Relaxed structures: Ga2AsSb

In Ga2AsSb, one Sb atom in 7 was replaced by Sn or Te. All runs used one cell of 28 atoms, in which the atoms and the lattice relaxed.

Sn substituting for Sb in Ga2AsSb (R3m), 1 in 7, relaxed in PBEsol (GPAW):
{"group": "R3", "cell": {"a": 11.0, "c": 20.653}, "sites": [["As", "3a", 0, 0, 0.3748], ["As", "9b", 0.0472, 0.8097, 0.0427], ["As", "9b", 0.1419, 0.4272, 0.3747], ["Ga", "3a", 0, 0, 0.003], ["Ga", "3a", 0, 0, 0.4942], ["Ga", "9b", 0.047, 0.8078, 0.1617], ["Ga", "9b", 0.0478, 0.8095, 0.6715], ["Ga", "9b", 0.1436, 0.4277, 0.0041], ["Ga", "9b", 0.1464, 0.4333, 0.4938], ["Sb", "9b", 0.05, 0.811, 0.5428], ["Sb", "9b", 0.1415, 0.4277, 0.8755], ["Sn", "3a", 0, 0, 0.8774]]}

Te substituting for Sb in Ga2AsSb (R3m), 1 in 7, relaxed in PBEsol (GPAW) (doubtful):
{"group": "R3", "cell": {"a": 11.113, "c": 20.506}, "sites": [["As", "3a", 0, 0, 0.6253], ["As", "9b", 0.0474, 0.2369, 0.2929], ["As", "9b", 0.1421, 0.7156, 0.626], ["Ga", "3a", 0, 0, 0.5052], ["Ga", "3a", 0, 0, 0.9896], ["Ga", "9b", 0.0461, 0.2369, 0.6609], ["Ga", "9b", 0.0489, 0.2456, 0.1732], ["Ga", "9b", 0.1426, 0.7145, 0.9947], ["Ga", "9b", 0.1444, 0.7163, 0.5056], ["Sb", "9b", 0.0495, 0.2375, 0.7907], ["Sb", "9b", 0.1418, 0.7129, 0.1243], ["Te", "3a", 0, 0, 0.1248]]}
